Mg2Hg4S3Se3 (P3m1)

This crystal was built from Mg2Zn4S3Se3 (P3m1; itself made from ZnS by substitution) by replacing Zn by Hg.

The geometry is from r2SCAN (VASP, 500 eV cutoff) under symmetry constraints. Single-point runs followed with the hybrid HSE06 (VASP). Values from PBEsol (GPAW) and the machine-learned potential PET-MAD-S 1.6 follow a separate relaxation.

Computing times, on virtual CPUs of a shared Intel Xeon server
Method | k-points | One run
r2SCAN (VASP) | 7×7×1 | not given
r2SCAN (GPAW) | 7×7×1 | 3.1 min on 8 CPUs
PBEsol (GPAW) | 7×7×1 | 3.2 min on 2 CPUs
HSE06 (VASP) | 4×4×1 | not given
PET-MAD-S 1.6 | n/a | under 1 s on 1 CPU
One run is the wall time to compute the 12-atom cell from scratch, at fixed geometry with those k-points, plus any analysis of its bands, orbitals and charges, which differs between methods.

Spin-orbit coupling is left out of the properties listed below, though the crystal holds Hg. The formation energy's elemental references include the S8 molecule.

Trigonal, P3m1 (No. 156), with a = 4.231 Å, c = 20.690 Å
Mg 1c (2/3, 1/3, 0.8352), 1a (0, 0, 0)
S 1b (1/3, 2/3, 0.4611), 1a (0, 0, 0.6260), 1a (0, 0, 0.1184)
Hg 1b (1/3, 2/3, 0.3376), 1b (1/3, 2/3, 0.6669), 1c (2/3, 1/3, 0.1591), 1a (0, 0, 0.5016)
Se 1c (2/3, 1/3, 0.9596), 1b (1/3, 2/3, 0.7965), 1c (2/3, 1/3, 0.2881)

Property | r2SCAN | HSE06 | PBEsol | PET-MAD-S 1.6
Band gap (eV) | 0.12 | 0.61 | 0.00 | n/a
Formation energy (eV/atom) | −0.629 | n/a | −0.555 | −0.651
Volume per atom (Å³) | 26.73 | n/a | 26.35 | 26.81
Bulk modulus (GPa) | n/a | n/a | n/a | 50

The r2SCAN gap is so narrow that the bands may be crossed or inverted. Local-orbital BLYP in the program SIESTA disagrees on the volume per atom, giving 29.13 Å³.

At 0 K, PET-MAD-S 1.6 finds no imaginary vibration in a supercell of 48 atoms.